Monoclinic IrNiSe4 from first principles

The starting structure is a calculated one from the Alexandria database (agm005741341).

The geometry is from r2SCAN+D3(BJ) (our DFT code, 500 eV cutoff) under symmetry constraints. Single-point runs followed with the hybrid HSE06+D3(BJ) (our DFT code) and the hybrid HSEsol (our DFT code). Values from rVV10 (our DFT code) follow a separate relaxation.

Computing times, on virtual CPUs of a shared AMD EPYC server
Method | k-points | One run
r2SCAN+D3(BJ) (our DFT code) | 10×10×10 | 3.3 min on 1 CPU
r2SCAN+D3(BJ) (VASP) | 10×10×10 | not given
rVV10 (our DFT code) | 10×10×10 | 2.4 min on 1 CPU
r2SCAN-L (VASP) | 10×10×10 | not given
r2SCAN+rVV10 (our DFT code) | 10×10×10 | 56 s on 2 CPUs
HSE06+D3(BJ) (our DFT code) | 10×10×10 | 69 s on 16 CPUs
HSEsol (our DFT code) | 10×10×10 | 57 s on 16 CPUs
PBEsol+DMFT (w2dynamics) | 10×10×10 | not given
One run is the wall time to compute the 6-atom cell from scratch, at fixed geometry with those k-points, plus any analysis of its bands, orbitals and charges, which differs between methods. DMFT's k-points and times are for primitive cells, which can have fewer atoms, and one run covers its bands and all the iterations of its loop.

The properties listed below are for a state with no moment on Ni. HSE06+D3(BJ) tends to make a metal's bands too wide and its moments too large, so a GGA is often nearer to measurement. HSEsol tends to make a metal's bands too wide and its moments too large, so a GGA is often nearer to measurement. HSEsol is HSE06's screened hybrid on PBEsol in place of PBE. The density of states is a broadened average over interpolated bands, and can be 20% or more from the value at the Fermi level itself.

The crystal is monoclinic (C2/m). Its primitive cell in fractional coordinates:
a, b, c = 3.628, 6.169, 6.197 Å; α, β, γ = 60.88°, 107.02°, 107.1°
Ni 0 0 0
Se 0.8734 0.5448 0.2019
Se 0.1266 0.4552 0.7981
Se 0.6216 0.9651 0.2782
Se 0.3784 0.0349 0.7218
Ir 0.5 0.5 0.5

Property | Method and value
Formation energy (eV/atom) | r2SCAN+D3(BJ) gives −0.344, rVV10 gives −0.250
Volume per atom (Å³) | r2SCAN+D3(BJ) gives 18.99, rVV10 gives 20.18
Bulk modulus (GPa) | rVV10 gives 62
Density of states at E_F (states/eV per atom) | r2SCAN+D3(BJ) gives 0.36, HSE06+D3(BJ) gives 0.26, rVV10 gives 0.47, HSEsol gives 0.27
Shear modulus (GPa) | rVV10 gives 27
Highest phonon at Γ (cm⁻¹) | rVV10 gives 237

It has no band gap in r2SCAN+D3(BJ), and the states at the Fermi level are mainly Se p and Ir d. It has none in HSE06+D3(BJ) or HSEsol either. Dynamical mean-field theory (PBEsol+DMFT in w2dynamics; U = 8.5 eV and J = 0.93 eV on Ni d; a static U of 3 eV on Se p) describes the paramagnet at 600 K. Such results depend on U and J, and some true Mott insulators stay metals. The paramagnet is a Fermi liquid. It has a mass enhancement of 1.1 and no large unscreened d moment.

At 0 K, rVV10 finds no imaginary vibration at the zone centre.